Crystal record: VPtCo (Imm2)

This crystal was built from VPtNi (Imm2; itself made from VNi2 by substitution) by replacing Ni by Co.

The DFT code relaxed the cell in PBE, with the DFT code's soft PAW datasets, plane waves to 420 eV, Gaussian smearing of 0.1 eV. That geometry also served for r2SCAN. A copy was also relaxed with the machine-learned potential PET-OMat-S.

Computing times, on virtual CPUs of a shared Intel Xeon (Granite Rapids) server
Method | k-points | One run
PBE | 15×15×15 | 2 min on 4 CPUs
r2SCAN | 15×15×15 | 2.9 min on 4 CPUs
PET-OMat-S | n/a | under 1 s on 1 CPU
One run is the wall time to compute the 3-atom cell from scratch, at fixed geometry with those k-points, plus any analysis of its bands, orbitals and charges, which differs between methods.

The density of states is a broadened average over interpolated bands, and can be 20% or more from the value at the Fermi level itself. The Fermi velocity is from interpolated bands, which at times puts it 10 to 20% too low. Bulk VPtCo was computed with parallel spins. At its relaxed geometry under PBE, the lower of two antiparallel starts ends within 15 meV per magnetic atom, so the true order is left open.

Property | PBE | PET-OMat-S | r2SCAN
Formation energy (eV/atom) | −0.322 | −0.331 | n/a
Spin moment per atom (μB) | 0.19 | n/a | 0.36
Volume per atom (Å³) | 13.10 | 13.06 | n/a
Bulk modulus (GPa) | n/a | 209 | n/a
Density of states at E_F (states/eV per atom) | 1.22 | n/a | 1.01
Mean Fermi velocity (10⁵ m/s) | 2.5 | n/a | 3.0

It has no band gap in PBE, and the states at the Fermi level are mainly Co d and V d.

At 0 K, PET-OMat-S finds no imaginary vibration in a supercell of 48 atoms.

data_VPtCo
_symmetry_space_group_name_H-M 'Imm2'
_symmetry_Int_Tables_number 44
_cell_length_a 2.686
_cell_length_b 3.584
_cell_length_c 8.165
_cell_angle_alpha 90
_cell_angle_beta 90
_cell_angle_gamma 90
loop_
_atom_site_label
_atom_site_fract_x
_atom_site_fract_y
_atom_site_fract_z
V1 0 0 0.9902
Co1 0 0 0.343
Pt1 0 0 0.6668